Relaxed structures: Ti2Rh

Films of Ti2Rh with (001) faces were cut to different thicknesses. Each has the bulk's composition, and bare surfaces. The in-plane lattice was held at the bulk's, and all atoms relaxed.

Ti2Rh (I4/mmm), relaxed in r2SCAN+D3(BJ)-ATM:
{"group": "I4/mmm", "cell": {"a": 3.042, "c": 9.771}, "sites": [["Rh", "2a", 0, 0, 0], ["Ti", "4e", 0, 0, 0.3383]]}

The (001) surface of Ti2Rh (I4/mmm), 4.8 Å film, relaxed in r2SCAN:
3
Lattice="3.05 0 0 0 3.05 0 0 0 16.1379" pbc="T T F"
Ti 0 0 6.658
Rh 1.525 1.525 8.069
Ti 0 0 9.48

The (001) surface of Ti2Rh (I4/mmm), 4.8 Å film, relaxed in PBEsol:
3
Lattice="3.0335 0 0 0 3.0335 0 0 0 16.1379" pbc="T T F"
Ti 0 0 6.655
Rh 1.517 1.517 8.069
Ti 0 0 9.483

The (001) surface of Ti2Rh (I4/mmm), 4.8 Å film, relaxed in r2SCAN+D3(BJ)-ATM:
3
Lattice="3.0416 0 0 0 3.0416 0 0 0 16.1379" pbc="T T F"
Ti 0 0 6.649
Rh 1.521 1.521 8.069
Ti 0 0 9.489

The (001) surface of Ti2Rh (I4/mmm), 9.7 Å film, relaxed in r2SCAN:
6
Lattice="3.05 0 0 0 3.05 0 0 0 20.9798" pbc="T T F"
Ti 0 0 6.537
Rh 1.525 1.525 7.94
Ti 0 0 9.616
Ti 1.525 1.525 11.364
Rh 0 0 13.04
Ti 1.525 1.525 14.443

The (001) surface of Ti2Rh (I4/mmm), 9.7 Å film, relaxed in PBEsol:
6
Lattice="3.0335 0 0 0 3.0335 0 0 0 20.9798" pbc="T T F"
Ti 0 0 6.569
Rh 1.517 1.517 7.996
Ti 0 0 9.628
Ti 1.517 1.517 11.352
Rh 0 0 12.983
Ti 1.517 1.517 14.411

The (001) surface of Ti2Rh (I4/mmm), 9.7 Å film, relaxed in r2SCAN+D3(BJ)-ATM:
6
Lattice="3.0416 0 0 0 3.0416 0 0 0 20.9798" pbc="T T F"
Ti 0 0 6.54
Rh 1.521 1.521 7.956
Ti 0 0 9.621
Ti 1.521 1.521 11.359
Rh 0 0 13.024
Ti 1.521 1.521 14.439

The (001) surface of Ti2Rh (I4/mmm), 14.5 Å film, relaxed in r2SCAN:
9
Lattice="3.05 0 0 0 3.05 0 0 0 25.8216" pbc="T T F"
Ti 0 0 6.493
Rh 1.525 1.525 7.911
Ti 0 0 9.582
Ti 1.525 1.525 11.322
Rh 0 0 12.911
Ti 1.525 1.525 14.5
Ti 0 0 16.24
Rh 1.525 1.525 17.911
Ti 0 0 19.328

The (001) surface of Ti2Rh (I4/mmm), 14.5 Å film, relaxed in PBEsol:
9
Lattice="3.0335 0 0 0 3.0335 0 0 0 25.8216" pbc="T T F"
Ti 0 0 6.559
Rh 1.517 1.517 7.996
Ti 0 0 9.627
Ti 1.517 1.517 11.34
Rh 0 0 12.911
Ti 1.517 1.517 14.482
Ti 0 0 16.195
Rh 1.517 1.517 17.825
Ti 0 0 19.263

The (001) surface of Ti2Rh (I4/mmm), 14.5 Å film, relaxed in r2SCAN+D3(BJ)-ATM:
9
Lattice="3.0416 0 0 0 3.0416 0 0 0 25.8216" pbc="T T F"
Ti 0 0 6.507
Rh 1.521 1.521 7.934
Ti 0 0 9.596
Ti 1.521 1.521 11.327
Rh 0 0 12.911
Ti 1.521 1.521 14.495
Ti 0 0 16.226
Rh 1.521 1.521 17.888
Ti 0 0 19.314

The (001) surface of Ti2Rh (I4/mmm), 19.4 Å film, relaxed in r2SCAN:
12
Lattice="3.05 0 0 0 3.05 0 0 0 30.6635" pbc="T T F"
Ti 0 0 6.456
Rh 1.525 1.525 7.876
Ti 0 0 9.549
Ti 1.525 1.525 11.289
Rh 0 0 12.876
Ti 1.525 1.525 14.463
Ti 0 0 16.2
Rh 1.525 1.525 17.788
Ti 0 0 19.374
Ti 1.525 1.525 21.115
Rh 0 0 22.788
Ti 1.525 1.525 24.208

The (001) surface of Ti2Rh (I4/mmm), 19.4 Å film, relaxed in PBEsol:
12
Lattice="3.0335 0 0 0 3.0335 0 0 0 30.6635" pbc="T T F"
Ti 0 0 6.556
Rh 1.517 1.517 7.996
Ti 0 0 9.626
Ti 1.517 1.517 11.337
Rh 0 0 12.908
Ti 1.517 1.517 14.479
Ti 0 0 16.184
Rh 1.517 1.517 17.755
Ti 0 0 19.326
Ti 1.517 1.517 21.037
Rh 0 0 22.668
Ti 1.517 1.517 24.107

The (001) surface of Ti2Rh (I4/mmm), 19.4 Å film, relaxed in r2SCAN+D3(BJ)-ATM:
12
Lattice="3.0416 0 0 0 3.0416 0 0 0 30.6635" pbc="T T F"
Ti 0 0 6.48
Rh 1.521 1.521 7.909
Ti 0 0 9.571
Ti 1.521 1.521 11.302
Rh 0 0 12.885
Ti 1.521 1.521 14.468
Ti 0 0 16.196
Rh 1.521 1.521 17.779
Ti 0 0 19.361
Ti 1.521 1.521 21.092
Rh 0 0 22.755
Ti 1.521 1.521 24.184
